Relaxed structures: Ti5Ru4Zn

One point defect at a time was put into Ti5Ru4Zn: Ti vacancy (site 1 of 3); Zn-on-Ti antisite (site 3 of 3); Ru vacancy (site 2 of 2). The perfect cell has 40 atoms. Its lattice was held, and the atoms relaxed.

A neutral Ti vacancy (site 1 of 3) in Ti5Ru4Zn (P4/mmm), 40-atom cell, relaxed in r2SCAN:
{"group": "I4/mmm", "cell": {"a": 6.152, "c": 30.781}, "sites": [["Ru", "16m", 0.2486, 0.2486, 0.4502], ["Ru", "16m", 0.2492, 0.2492, 0.1495], ["Ti", "2b", 0, 0, 0.5], ["Ti", "4c", 0, 0.5, 0], ["Ti", "4e", 0, 0, 0.0946], ["Ti", "4e", 0, 0, 0.1965], ["Ti", "4e", 0, 0, 0.3032], ["Ti", "4e", 0, 0, 0.4033], ["Ti", "8g", 0, 0.5, 0.0975], ["Ti", "8g", 0, 0.5, 0.197], ["Zn", "8f", 0.25, 0.25, 0.25]]}

A neutral Ti vacancy (site 1 of 3) in Ti5Ru4Zn (P4/mmm), 40-atom cell, relaxed in PBEsol:
{"group": "I4/mmm", "cell": {"a": 6.11, "c": 30.591}, "sites": [["Ru", "16m", 0.2492, 0.2492, 0.1492], ["Ru", "16m", 0.2494, 0.2494, 0.4505], ["Ti", "2b", 0, 0, 0.5], ["Ti", "4c", 0, 0.5, 0], ["Ti", "4e", 0, 0, 0.0948], ["Ti", "4e", 0, 0, 0.1966], ["Ti", "4e", 0, 0, 0.3032], ["Ti", "4e", 0, 0, 0.4032], ["Ti", "8g", 0, 0.5, 0.0975], ["Ti", "8g", 0, 0.5, 0.197], ["Zn", "8f", 0.25, 0.25, 0.25]]}

A neutral Zn-on-Ti antisite (site 3 of 3) in Ti5Ru4Zn (P4/mmm), 40-atom cell, relaxed in r2SCAN:
{"group": "I4mm", "cell": {"a": 6.152, "c": 30.781}, "sites": [["Ru", "8c", 0.246, 0.246, 0.6493], ["Ru", "8c", 0.2494, 0.2494, 0.0499], ["Ru", "8c", 0.2494, 0.2494, 0.8506], ["Ru", "8c", 0.2498, 0.2498, 0.9505], ["Ti", "2a", 0, 0, 0.0005], ["Ti", "2a", 0, 0, 0.102], ["Ti", "2a", 0, 0, 0.3034], ["Ti", "2a", 0, 0, 0.4011], ["Ti", "2a", 0, 0, 0.5002], ["Ti", "2a", 0, 0, 0.5992], ["Ti", "2a", 0, 0, 0.6985], ["Ti", "2a", 0, 0, 0.8009], ["Ti", "2a", 0, 0, 0.9006], ["Ti", "4b", 0, 0.5, 0.0001], ["Ti", "4b", 0, 0.5, 0.0992], ["Ti", "4b", 0, 0.5, 0.1973], ["Ti", "4b", 0, 0.5, 0.3021], ["Ti", "4b", 0, 0.5, 0.4009], ["Zn", "2a", 0, 0, 0.1982], ["Zn", "8c", 0.2409, 0.2409, 0.2488]]}

A neutral Zn-on-Ti antisite (site 3 of 3) in Ti5Ru4Zn (P4/mmm), 40-atom cell, relaxed in PBEsol:
{"group": "I4mm", "cell": {"a": 6.11, "c": 30.591}, "sites": [["Ru", "8c", 0.246, 0.246, 0.6493], ["Ru", "8c", 0.2494, 0.2494, 0.8507], ["Ru", "8c", 0.2494, 0.2494, 0.0499], ["Ru", "8c", 0.2498, 0.2498, 0.9505], ["Ti", "2a", 0, 0, 0.0005], ["Ti", "2a", 0, 0, 0.102], ["Ti", "2a", 0, 0, 0.3035], ["Ti", "2a", 0, 0, 0.4011], ["Ti", "2a", 0, 0, 0.5001], ["Ti", "2a", 0, 0, 0.5988], ["Ti", "2a", 0, 0, 0.6983], ["Ti", "2a", 0, 0, 0.8008], ["Ti", "2a", 0, 0, 0.9006], ["Ti", "4b", 0, 0.5, 0.0001], ["Ti", "4b", 0, 0.5, 0.0992], ["Ti", "4b", 0, 0.5, 0.1973], ["Ti", "4b", 0, 0.5, 0.3022], ["Ti", "4b", 0, 0.5, 0.4009], ["Zn", "2a", 0, 0, 0.1983], ["Zn", "8c", 0.2412, 0.2412, 0.2489]]}

A neutral Ru vacancy (site 2 of 2) in Ti5Ru4Zn (P4/mmm), 40-atom cell, relaxed in r2SCAN:
{"group": "I4mm", "cell": {"a": 6.152, "c": 30.781}, "sites": [["Ru", "2a", 0, 0, 0.1002], ["Ru", "2a", 0, 0, 0.2001], ["Ru", "2a", 0, 0, 0.2994], ["Ru", "2a", 0, 0, 0.5999], ["Ru", "2a", 0, 0, 0.7005], ["Ru", "2a", 0, 0, 0.8007], ["Ru", "2a", 0, 0, 0.9003], ["Ru", "4b", 0, 0.5, 0.1003], ["Ru", "4b", 0, 0.5, 0.2004], ["Ru", "4b", 0, 0.5, 0.3002], ["Ru", "4b", 0, 0.5, 0.3996], ["Ti", "8c", 0.2446, 0.2446, 0.4468], ["Ti", "8c", 0.2454, 0.2454, 0.3504], ["Ti", "8c", 0.2489, 0.2489, 0.0518], ["Ti", "8c", 0.2496, 0.2496, 0.7506], ["Ti", "8c", 0.25, 0.25, 0.1509], ["Zn", "2a", 0, 0, 0.5005], ["Zn", "2a", 0, 0, 0.9976], ["Zn", "4b", 0, 0.5, 0.4991]]}

A neutral Ru vacancy (site 2 of 2) in Ti5Ru4Zn (P4/mmm), 40-atom cell, relaxed in PBEsol:
{"group": "I4mm", "cell": {"a": 6.11, "c": 30.591}, "sites": [["Ru", "2a", 0, 0, 0.1004], ["Ru", "2a", 0, 0, 0.2002], ["Ru", "2a", 0, 0, 0.2993], ["Ru", "2a", 0, 0, 0.5999], ["Ru", "2a", 0, 0, 0.7005], ["Ru", "2a", 0, 0, 0.8007], ["Ru", "2a", 0, 0, 0.9002], ["Ru", "4b", 0, 0.5, 0.1004], ["Ru", "4b", 0, 0.5, 0.2005], ["Ru", "4b", 0, 0.5, 0.3003], ["Ru", "4b", 0, 0.5, 0.3996], ["Ti", "8c", 0.2439, 0.2439, 0.4467], ["Ti", "8c", 0.2456, 0.2456, 0.3505], ["Ti", "8c", 0.2484, 0.2484, 0.0518], ["Ti", "8c", 0.2496, 0.2496, 0.7506], ["Ti", "8c", 0.2499, 0.2499, 0.6509], ["Zn", "2a", 0, 0, 0.5008], ["Zn", "2a", 0, 0, 0.997], ["Zn", "4b", 0, 0.5, 0.4991]]}
